Relaxed structures: GeSi2O6

One point defect at a time was put into GeSi2O6: O vacancy (site 1 of 3); Ge vacancy; Si-on-Ge antisite. The perfect cell has 36 atoms. Its lattice was held, and the atoms relaxed.

A neutral O vacancy (site 1 of 3) in GeSi2O6 (C2), 36-atom cell, relaxed in PBEsol (GPAW):
35
Lattice="-0.031 4.9218 5.5219 -0.031 -4.9218 5.5219 8.6567 0 -0.049" pbc="T T T"
O 3.811 -0.81 1.304
Si 6.371 1.128 1.682
Si 2.382 -1.363 1.832
O 6.68 -0.356 2.291
O 2.501 2.04 2.448
O 5.894 2.125 2.896
O 1.817 -0.444 3.08
Si 6.301 -1.292 3.581
Si 1.968 1.072 3.655
O 0.652 -3.268 4.247
O 4.861 -0.865 4.222
O 0.491 1.565 4.157
O 7.469 -1.102 4.715
O 7.342 3.557 4.795
O 2.989 1.166 4.935
O 3.192 -3.597 4.979
Ge 8.617 -2.228 5.423
Ge 4.29 0.158 5.537
Ge -0.012 2.585 5.5
Ge 4.528 -4.571 5.68
O 5.545 1.237 6.127
O 1.259 3.621 6.121
O 1.123 -1.23 6.324
O 7.709 -3.297 6.493
O 3.755 -0.906 6.829
O 8.094 1.613 6.809
Si 6.634 1.13 7.353
Si 2.304 -1.338 7.462
O 6.774 -0.406 7.881
O 2.555 2.047 7.95
O 6.165 2.072 8.618
O 1.92 -0.382 8.73
Si 6.2 -1.328 9.112
Si 2.106 1.16 9.26
O 4.859 -0.687 9.769
